Tetragonal BaNaN from first principles

This crystal was built from BaHN (I4mm) by replacing H by Na.

Quantum ESPRESSO relaxed the cell in PBEsol, with GBRV 1.5 ultrasoft PBEsol pseudopotentials, cutoffs of 40 Ry for the orbitals and 320 Ry for the density, and Gaussian smearing of 0.02 eV. A copy was also relaxed with the hybrid HSE06 (VASP) and the machine-learned potential SevenNet-l3i5.

Computing times, on virtual CPUs of a shared Intel Xeon server
Method | k-points | One run
PBEsol (Quantum ESPRESSO) | 8×8×8 | 72 s on 1 CPU
OFR2 (VASP) | 8×8×8 | not given
r2SCAN (Quantum ESPRESSO) | 8×8×8 | 7.3 min on 1 CPU
revM11 (VASP) | 4×4×4 | not given
HSE06 (VASP) | 4×4×4 | not given
RPA@r2SCAN (VASP) | n/a | not given
SevenNet-l3i5 | n/a | under 1 s on 1 CPU
One run is the wall time to compute the 3-atom cell from scratch, at fixed geometry with those k-points, plus any analysis of its bands, orbitals and charges, which differs between methods. Semilocal runs correct the energies, forces and stresses of HSE06 (VASP) for a coarse k-mesh, and a single run's time leaves them out. The RPA's time for a cell covers about twenty starts of its program, on the primitive cell and several k-meshes, which count as one run.

The cell's proportions changed by 25% as it relaxed. A machine-learned potential finds that this structure, once disturbed, distorts and gains at least 414 meV per atom. The HSE06 k-mesh is coarse, which can put its gap about 0.05 eV off.

Property | Method and value
Band gap (eV) | PBEsol gives 0.25, HSE06 gives 0.97
Formation energy (eV/atom) | PBEsol gives 0.276, HSE06 gives 0.396, SevenNet-l3i5 gives 0.329
Volume per atom (Å³) | PBEsol gives 20.04, HSE06 gives 20.57, SevenNet-l3i5 gives 21.94
Harmonic-mean electron mass (m_e) | HSE06 gives 0.217
Harmonic-mean hole mass (m_e) | HSE06 gives 0.67
Highest TO phonon at Γ (cm⁻¹) | PBEsol gives 331, SevenNet-l3i5 gives 374

revM11 typically makes a semiconductor's gap 4.3 eV too wide. The hybrid revM11 in the program VASP disagrees on the band gap, giving 5.61 eV.

At 0 K, PBEsol finds it unstable, with imaginary vibration at the zone centre (down to 154i cm⁻¹). In PBEsol it is unstable against its elements. The RPA's numerical error is about 5 meV per atom in a crystal with a clear gap and 15 in one without, or at times three times that, so it doesn't resolve smaller differences. In RPA@r2SCAN (VASP), at the PBEsol geometry and so with some strain energy, this crystal's formation energy from the elements is 0.261 eV/atom.

data_BaNaN
_symmetry_space_group_name_H-M 'I4mm'
_symmetry_Int_Tables_number 107
_cell_length_a 3.939
_cell_length_b 3.939
_cell_length_c 7.747
_cell_angle_alpha 90
_cell_angle_beta 90
_cell_angle_gamma 90
loop_
_atom_site_label
_atom_site_fract_x
_atom_site_fract_y
_atom_site_fract_z
Na1 0 0 0.6422
N1 0 0 0.3378
Ba1 0 0 0.9845